Relaxed structures: BaNb5O8

In BaNb5O8, every Nb atom was replaced by V or Sb. Each began in the structure of BaNb5O8, and the atoms and the lattice relaxed within its symmetry.

BaNb5O8 (P4/m), relaxed in r2SCAN+D3(BJ) (our DFT code):
{"group": "P4/m", "cell": {"a": 6.597, "c": 4.109}, "sites": [["Ba", "1a", 0, 0, 0], ["Nb", "1c", 0.5, 0.5, 0], ["Nb", "4k", 0.2113, 0.4007, 0.5], ["O", "4j", 0.2032, 0.3866, 0], ["O", "4k", 0.0989, 0.6993, 0.5]]}

BaNb5O8 (P4/m), relaxed in r2SCAN-L (VASP):
{"group": "P4/m", "cell": {"a": 6.629, "c": 4.125}, "sites": [["Ba", "1a", 0, 0, 0], ["Nb", "1c", 0.5, 0.5, 0], ["Nb", "4k", 0.2114, 0.4007, 0.5], ["O", "4j", 0.2037, 0.3863, 0], ["O", "4k", 0.099, 0.6991, 0.5]]}

BaV5O8 (P4/m), relaxed in PBEsol (our DFT code):
{"group": "P4/m", "cell": {"a": 6.195, "c": 3.821}, "sites": [["Ba", "1a", 0, 0, 0], ["O", "4j", 0.211, 0.3942, 0], ["O", "4k", 0.1011, 0.6916, 0.5], ["V", "1c", 0.5, 0.5, 0], ["V", "4k", 0.2126, 0.4056, 0.5]]}

BaV5O8 (P4/m), relaxed in r2SCAN+D3(BJ) (our DFT code):
{"group": "P4/m", "cell": {"a": 6.216, "c": 3.827}, "sites": [["Ba", "1a", 0, 0, 0], ["O", "4j", 0.2121, 0.3936, 0], ["O", "4k", 0.1011, 0.6897, 0.5], ["V", "1c", 0.5, 0.5, 0], ["V", "4k", 0.215, 0.4071, 0.5]]}

BaV5O8 (P4/m), relaxed in r2SCAN-L (VASP):
{"group": "P4/m", "cell": {"a": 6.255, "c": 3.85}, "sites": [["Ba", "1a", 0, 0, 0], ["O", "4j", 0.2122, 0.3934, 0], ["O", "4k", 0.101, 0.6899, 0.5], ["V", "1c", 0.5, 0.5, 0], ["V", "4k", 0.2148, 0.407, 0.5]]}

BaSb5O8 (P4/m), unstable to distortion according to a learned potential, relaxed in PBEsol (our DFT code):
{"group": "P4/m", "cell": {"a": 7.348, "c": 4.328}, "sites": [["Ba", "1a", 0, 0, 0], ["O", "4j", 0.2294, 0.3208, 0], ["O", "4k", 0.0578, 0.7425, 0.5], ["Sb", "1c", 0.5, 0.5, 0], ["Sb", "4k", 0.2052, 0.3276, 0.5]]}

BaSb5O8 (P4/m), unstable to distortion according to a learned potential, relaxed in r2SCAN+D3(BJ) (our DFT code):
{"group": "P4/m", "cell": {"a": 7.338, "c": 4.321}, "sites": [["Ba", "1a", 0, 0, 0], ["O", "4j", 0.228, 0.3178, 0], ["O", "4k", 0.058, 0.743, 0.5], ["Sb", "1c", 0.5, 0.5, 0], ["Sb", "4k", 0.2038, 0.3261, 0.5]]}

BaSb5O8 (P4/m), unstable to distortion according to a learned potential, relaxed in r2SCAN-L (VASP):
{"group": "P4/m", "cell": {"a": 7.414, "c": 4.336}, "sites": [["Ba", "1a", 0, 0, 0], ["O", "4j", 0.23, 0.3185, 0], ["O", "4k", 0.058, 0.7463, 0.5], ["Sb", "1c", 0.5, 0.5, 0], ["Sb", "4k", 0.2019, 0.3255, 0.5]]}

BaV5O8 (P4/m), held on the lattice of BaNb5O8, relaxed in r2SCAN (our DFT code):
{"group": "P4/m", "cell": {"a": 6.623, "c": 4.119}, "sites": [["Ba", "1a", 0, 0, 0], ["O", "4j", 0.2282, 0.3962, 0], ["O", "4k", 0.1148, 0.6756, 0.5], ["V", "1c", 0.5, 0.5, 0], ["V", "4k", 0.224, 0.4173, 0.5]]}

BaV5O8 (P4/m), held on the lattice of BaNb5O8, relaxed in PBEsol (our DFT code):
{"group": "P4/m", "cell": {"a": 6.574, "c": 4.1}, "sites": [["Ba", "1a", 0, 0, 0], ["O", "4j", 0.227, 0.3944, 0], ["O", "4k", 0.1129, 0.6759, 0.5], ["V", "1c", 0.5, 0.5, 0], ["V", "4k", 0.2225, 0.4148, 0.5]]}

BaV5O8 (P4/m), held on the lattice of BaNb5O8, relaxed in r2SCAN+D3(BJ) (our DFT code):
{"group": "P4/m", "cell": {"a": 6.597, "c": 4.109}, "sites": [["Ba", "1a", 0, 0, 0], ["O", "4j", 0.2273, 0.3956, 0], ["O", "4k", 0.1131, 0.6762, 0.5], ["V", "1c", 0.5, 0.5, 0], ["V", "4k", 0.2229, 0.4164, 0.5]]}

BaV5O8 (P4/m), held on the lattice of BaNb5O8, relaxed in r2SCAN-L (VASP):
{"group": "P4/m", "cell": {"a": 6.629, "c": 4.125}, "sites": [["Ba", "1a", 0, 0, 0], ["O", "4j", 0.2275, 0.395, 0], ["O", "4k", 0.1133, 0.6764, 0.5], ["V", "1c", 0.5, 0.5, 0], ["V", "4k", 0.2236, 0.4153, 0.5]]}
